Relaxed structures: Mg3Pt2Al

One point defect at a time was put into Mg3Pt2Al: Mg vacancy; Al vacancy. The perfect cell has 24 atoms. Its lattice was held, and the atoms relaxed.

A neutral Mg vacancy in Mg3Pt2Al (Fd-3m), 24-atom cell, relaxed in PBEsol (VASP):
{"group": "Imm2", "cell": {"a": 8.332, "b": 8.332, "c": 11.783}, "sites": [["Al", "4c", 0.2493, 0, 0.1237], ["Al", "4d", 0, 0.2439, 0.3785], ["Mg", "2a", 0, 0, 0.948], ["Mg", "2b", 0, 0.5, 0.2003], ["Mg", "2b", 0, 0.5, 0.8027], ["Mg", "8e", 0.1932, 0.1963, 0.75], ["Mg", "8e", 0.2058, 0.3081, 0.0018], ["Pt", "4c", 0.1791, 0.5, 0.4085], ["Pt", "4c", 0.1801, 0, 0.3353], ["Pt", "4d", 0, 0.1827, 0.1583], ["Pt", "4d", 0, 0.3242, 0.59]]}

A neutral Al vacancy in Mg3Pt2Al (Fd-3m), 24-atom cell, relaxed in PBEsol (VASP):
{"group": "R-3m", "cell": {"a": 8.332, "c": 20.408}, "sites": [["Al", "9d", 0, 0.5, 0.5], ["Mg", "18h", 0.0553, 0.5276, 0.3577], ["Mg", "18h", 0.0685, 0.5342, 0.1072], ["Pt", "6c", 0, 0, 0.2171], ["Pt", "18h", 0.0939, 0.5469, 0.764]]}
